Relaxed structures: SrPtAl3

In SrPtAl3, every Sr atom was replaced by Ca or La. Each began in the structure of SrPtAl3, and the atoms and the lattice relaxed within its symmetry.

SrPtAl3 (I4mm), relaxed in PBEsol (our DFT code):
{"group": "I4mm", "cell": {"a": 4.326, "c": 10.911}, "sites": [["Al", "2a", 0, 0, 0.3998], ["Al", "4b", 0, 0.5, 0.2457], ["Pt", "2a", 0, 0, 0.6278], ["Sr", "2a", 0, 0, 0.9998]]}

SrPtAl3 (I4mm), relaxed in vdW-DF3-opt1 (Quantum ESPRESSO):
{"group": "I4mm", "cell": {"a": 4.342, "c": 10.973}, "sites": [["Al", "2a", 0, 0, 0.3994], ["Al", "4b", 0, 0.5, 0.246], ["Pt", "2a", 0, 0, 0.6273], ["Sr", "2a", 0, 0, 0.0001]]}

SrPtAl3 (I4mm), relaxed in LDA (VASP):
{"group": "I4mm", "cell": {"a": 4.297, "c": 10.829}, "sites": [["Al", "2a", 0, 0, 0.3998], ["Al", "4b", 0, 0.5, 0.2459], ["Pt", "2a", 0, 0, 0.6278], ["Sr", "2a", 0, 0, 0.9996]]}

SrPtAl3 (I4mm), relaxed in TPSS (VASP):
{"group": "I4mm", "cell": {"a": 4.345, "c": 10.976}, "sites": [["Al", "2a", 0, 0, 0.3986], ["Al", "4b", 0, 0.5, 0.2466], ["Pt", "2a", 0, 0, 0.6275], ["Sr", "2a", 0, 0, 0.9997]]}

SrPtAl3 (I4mm), relaxed in HSE06 (our DFT code):
{"group": "I4mm", "cell": {"a": 4.374, "c": 10.881}, "sites": [["Al", "2a", 0, 0, 0.4004], ["Al", "4b", 0, 0.5, 0.245], ["Pt", "2a", 0, 0, 0.6299], ["Sr", "2a", 0, 0, 0.9985]]}

SrPtAl3 (I4mm), relaxed in sX-LDA (VASP):
{"group": "I4mm", "cell": {"a": 4.327, "c": 10.697}, "sites": [["Al", "2a", 0, 0, 0.4004], ["Al", "4b", 0, 0.5, 0.2449], ["Pt", "2a", 0, 0, 0.6308], ["Sr", "2a", 0, 0, 0.9979]]}

SrPtAl3 (I4mm), relaxed in BLYP (SIESTA):
{"group": "I4mm", "cell": {"a": 4.468, "c": 11.169}, "sites": [["Al", "2a", 0, 0, 0.398], ["Al", "4b", 0, 0.5, 0.2462], ["Pt", "2a", 0, 0, 0.6285], ["Sr", "2a", 0, 0, 0.0001]]}

CaPtAl3 (I4mm), relaxed in PBEsol (our DFT code):
{"group": "I4mm", "cell": {"a": 4.19, "c": 11.033}, "sites": [["Al", "2a", 0, 0, 0.4008], ["Al", "4b", 0, 0.5, 0.2462], ["Ca", "2a", 0, 0, 0.0029], ["Pt", "2a", 0, 0, 0.6227]]}

CaPtAl3 (I4mm), relaxed in vdW-DF3-opt1 (Quantum ESPRESSO):
{"group": "I4mm", "cell": {"a": 4.2, "c": 11.102}, "sites": [["Al", "2a", 0, 0, 0.4005], ["Al", "4b", 0, 0.5, 0.2465], ["Ca", "2a", 0, 0, 0.0036], ["Pt", "2a", 0, 0, 0.6219]]}

CaPtAl3 (I4mm), relaxed in LDA (VASP):
{"group": "I4mm", "cell": {"a": 4.156, "c": 10.966}, "sites": [["Al", "2a", 0, 0, 0.4007], ["Al", "4b", 0, 0.5, 0.2464], ["Ca", "2a", 0, 0, 0.003], ["Pt", "2a", 0, 0, 0.6223]]}

CaPtAl3 (I4mm), relaxed in TPSS (VASP):
{"group": "I4mm", "cell": {"a": 4.205, "c": 11.103}, "sites": [["Al", "2a", 0, 0, 0.3999], ["Al", "4b", 0, 0.5, 0.2471], ["Ca", "2a", 0, 0, 0.0027], ["Pt", "2a", 0, 0, 0.6221]]}

CaPtAl3 (I4mm), relaxed in HSE06 (our DFT code):
{"group": "I4mm", "cell": {"a": 4.229, "c": 11.02}, "sites": [["Al", "2a", 0, 0, 0.4013], ["Al", "4b", 0, 0.5, 0.2456], ["Ca", "2a", 0, 0, 0.002], ["Pt", "2a", 0, 0, 0.6243]]}

CaPtAl3 (I4mm), relaxed in sX-LDA (VASP):
{"group": "I4mm", "cell": {"a": 4.181, "c": 10.844}, "sites": [["Al", "2a", 0, 0, 0.4015], ["Al", "4b", 0, 0.5, 0.2453], ["Ca", "2a", 0, 0, 0.002], ["Pt", "2a", 0, 0, 0.6247]]}

LaPtAl3 (I4mm), relaxed in r2SCAN (our DFT code):
{"group": "I4mm", "cell": {"a": 4.362, "c": 10.727}, "sites": [["Al", "2a", 0, 0, 0.403], ["Al", "4b", 0, 0.5, 0.2462], ["La", "2a", 0, 0, 0.9908], ["Pt", "2a", 0, 0, 0.6327]]}

LaPtAl3 (I4mm), relaxed in PBEsol (our DFT code):
{"group": "I4mm", "cell": {"a": 4.334, "c": 10.669}, "sites": [["Al", "2a", 0, 0, 0.403], ["Al", "4b", 0, 0.5, 0.2463], ["La", "2a", 0, 0, 0.9912], ["Pt", "2a", 0, 0, 0.632]]}

LaPtAl3 (I4mm), relaxed in vdW-DF3-opt1 (Quantum ESPRESSO):
{"group": "I4mm", "cell": {"a": 4.353, "c": 10.72}, "sites": [["Al", "2a", 0, 0, 0.4028], ["Al", "4b", 0, 0.5, 0.2464], ["La", "2a", 0, 0, 0.9913], ["Pt", "2a", 0, 0, 0.6319]]}

LaPtAl3 (I4mm), relaxed in LDA (VASP):
{"group": "I4mm", "cell": {"a": 4.31, "c": 10.594}, "sites": [["Al", "2a", 0, 0, 0.4029], ["Al", "4b", 0, 0.5, 0.2464], ["La", "2a", 0, 0, 0.9909], ["Pt", "2a", 0, 0, 0.6322]]}

LaPtAl3 (I4mm), relaxed in TPSS (VASP):
{"group": "I4mm", "cell": {"a": 4.354, "c": 10.703}, "sites": [["Al", "2a", 0, 0, 0.402], ["Al", "4b", 0, 0.5, 0.2469], ["La", "2a", 0, 0, 0.9911], ["Pt", "2a", 0, 0, 0.632]]}

LaPtAl3 (I4mm), relaxed in HSE06 (our DFT code):
{"group": "I4mm", "cell": {"a": 4.365, "c": 10.693}, "sites": [["Al", "2a", 0, 0, 0.4038], ["Al", "4b", 0, 0.5, 0.2454], ["La", "2a", 0, 0, 0.9909], ["Pt", "2a", 0, 0, 0.6334]]}

LaPtAl3 (I4mm), relaxed in sX-LDA (VASP):
{"group": "I4mm", "cell": {"a": 4.324, "c": 10.541}, "sites": [["Al", "2a", 0, 0, 0.4038], ["Al", "4b", 0, 0.5, 0.2451], ["La", "2a", 0, 0, 0.9905], ["Pt", "2a", 0, 0, 0.6345]]}

LaPtAl3 (I4mm), relaxed in BLYP (SIESTA):
{"group": "I4mm", "cell": {"a": 4.452, "c": 10.987}, "sites": [["Al", "2a", 0, 0, 0.4019], ["Al", "4b", 0, 0.5, 0.2468], ["La", "2a", 0, 0, 0.9911], ["Pt", "2a", 0, 0, 0.6322]]}

LaPtAl3 (I4mm), held on the lattice of SrPtAl3, relaxed in r2SCAN (our DFT code):
{"group": "I4mm", "cell": {"a": 4.353, "c": 10.951}, "sites": [["Al", "2a", 0, 0, 0.4037], ["Al", "4b", 0, 0.5, 0.2463], ["La", "2a", 0, 0, 0.9909], ["Pt", "2a", 0, 0, 0.6317]]}

LaPtAl3 (I4mm), held on the lattice of SrPtAl3, relaxed in PBEsol (our DFT code):
{"group": "I4mm", "cell": {"a": 4.326, "c": 10.911}, "sites": [["Al", "2a", 0, 0, 0.4039], ["Al", "4b", 0, 0.5, 0.2464], ["La", "2a", 0, 0, 0.9913], ["Pt", "2a", 0, 0, 0.6309]]}

LaPtAl3 (I4mm), held on the lattice of SrPtAl3, relaxed in vdW-DF3-opt1 (Quantum ESPRESSO):
{"group": "I4mm", "cell": {"a": 4.342, "c": 10.973}, "sites": [["Al", "2a", 0, 0, 0.4036], ["Al", "4b", 0, 0.5, 0.2466], ["La", "2a", 0, 0, 0.9916], ["Pt", "2a", 0, 0, 0.6305]]}

LaPtAl3 (I4mm), held on the lattice of SrPtAl3, relaxed in LDA (VASP):
{"group": "I4mm", "cell": {"a": 4.297, "c": 10.829}, "sites": [["Al", "2a", 0, 0, 0.4038], ["Al", "4b", 0, 0.5, 0.2466], ["La", "2a", 0, 0, 0.991], ["Pt", "2a", 0, 0, 0.631]]}

LaPtAl3 (I4mm), held on the lattice of SrPtAl3, relaxed in TPSS (VASP):
{"group": "I4mm", "cell": {"a": 4.345, "c": 10.976}, "sites": [["Al", "2a", 0, 0, 0.4029], ["Al", "4b", 0, 0.5, 0.2471], ["La", "2a", 0, 0, 0.9911], ["Pt", "2a", 0, 0, 0.6307]]}

LaPtAl3 (I4mm), held on the lattice of SrPtAl3, relaxed in HSE06 (our DFT code):
{"group": "I4mm", "cell": {"a": 4.374, "c": 10.881}, "sites": [["Al", "2a", 0, 0, 0.4047], ["Al", "4b", 0, 0.5, 0.2453], ["La", "2a", 0, 0, 0.9907], ["Pt", "2a", 0, 0, 0.633]]}

LaPtAl3 (I4mm), held on the lattice of SrPtAl3, relaxed in sX-LDA (VASP):
{"group": "I4mm", "cell": {"a": 4.327, "c": 10.696}, "sites": [["Al", "2a", 0, 0, 0.4044], ["Al", "4b", 0, 0.5, 0.245], ["La", "2a", 0, 0, 0.9903], ["Pt", "2a", 0, 0, 0.6342]]}
